Crystal record: IrAlO4 (P21/c)

This crystal was built from IrInO4 (P21/c) by replacing In by Al.

Structure relaxed by r2SCAN in the program VASP. Relaxed separately: the machine-learned potential MACE-MPA-0.

Computing times, on virtual CPUs of a shared Intel Xeon server
Method | k-points | One run
r2SCAN (VASP) | 6×7×6 | 4 min on 2 CPUs
revTPSS (VASP) | 6×7×6 | 7.5 min on 1 CPU
mBEEF (VASP) | 6×7×6 | 2.5 min on 6 CPUs
HSE06 (VASP) | 6×8×6 | 46 min on 16 CPUs
MACE-MPA-0 | n/a | under 1 s on 1 CPU
One run is the wall time to compute the 12-atom cell from scratch, at fixed geometry with those k-points, plus any analysis of its bands, orbitals and charges, which differs between methods. HSE06 (VASP) takes its exact exchange from every second k-point along each axis.

The density of states is a broadened average over interpolated bands, and can be 20% or more from the value at the Fermi level itself.

Property | Method and value
Formation energy (eV/atom) | r2SCAN gives −1.883, MACE-MPA-0 gives −1.796
Volume per atom (Å³) | r2SCAN gives 9.82, MACE-MPA-0 gives 10.16
Bulk modulus (GPa) | MACE-MPA-0 gives 192
Density of states within 0.4 eV of E_F (states/eV per atom) | r2SCAN gives 0.34

It has no band gap in r2SCAN, and the states at the Fermi level are mainly Ir d and O p.

At 0 K, MACE-MPA-0 finds no imaginary vibration at the zone centre.

data_IrAlO4
_symmetry_space_group_name_H-M 'P21/c'
_symmetry_Int_Tables_number 14
_cell_length_a 5.333
_cell_length_b 4.457
_cell_length_c 5.353
_cell_angle_alpha 90
_cell_angle_beta 112.19
_cell_angle_gamma 90
loop_
_atom_site_label
_atom_site_fract_x
_atom_site_fract_y
_atom_site_fract_z
O1 0.1422 0.1982 0.3376
O2 0.3412 0.8096 0.1416
Al1 0 0 0
Ir1 0.5 0 0.5